Crystal record: Pd4Co3NiGe4 (I-42m)

Pd4Co3NiGe4 was built from PdNiGe (P4/nmm) by replacing 75% of the Ni by Co in an ordered pattern.

Structure relaxed by r2SCAN in the program VASP. Also run on that structure: MS-PBEl (VASP). Relaxed separately: PBEsol (VASP) and the machine-learned potential SevenNet-l3i5.

Computing times, on virtual CPUs of a shared Intel Xeon server
Method | k-points | One run
r2SCAN (VASP) | 6×6×6 | 6.7 min on 16 CPUs
PBEsol (VASP) | 6×6×6 | 3.7 min on 4 CPUs
MS-PBEl (VASP) | 6×6×6 | 12 min on 8 CPUs
SevenNet-l3i5 | n/a | under 1 s on 1 CPU
One run is the wall time to compute the 12-atom cell from scratch, at fixed geometry with those k-points, plus any analysis of its bands, orbitals and charges, which differs between methods.

r2SCAN tends to overstate a metal's moments. MS-PBEl is a meta-GGA “made simple”, meant for molecules on metals. The density of states is a broadened average over interpolated bands, and can be 20% or more from the value at the Fermi level itself. The spins were started parallel, and another order may lie lower.

Tetragonal, I-42m (No. 121), with a = 5.070 Å, c = 12.599 Å
Co 4c (0, 1/2, 0), 2a (0, 0, 0)
Ni 2b (0, 0, 1/2)
Ge 8i (0.248, 0.248, 0.3788)
Pd 8i (0.248, 0.248, 0.1823)

At 0 K, SevenNet-l3i5 finds no imaginary vibration in a supercell of 48 atoms.

Property | r2SCAN | PBEsol | SevenNet-l3i5 | MS-PBEl
Formation energy (eV/atom) | −0.294 | −0.398 | −0.404 | n/a
Spin moment per atom (μB) | 0.16 | 0.06 | n/a | 0.18
Volume per atom (Å³) | 13.50 | 13.22 | 14.01 | n/a
Bulk modulus (GPa) | n/a | n/a | 166 | n/a
Density of states within 0.4 eV of E_F (states/eV per atom) | 0.56 | 0.80 | n/a | 0.50

It has no band gap in r2SCAN, and the states at the Fermi level are mainly Co d.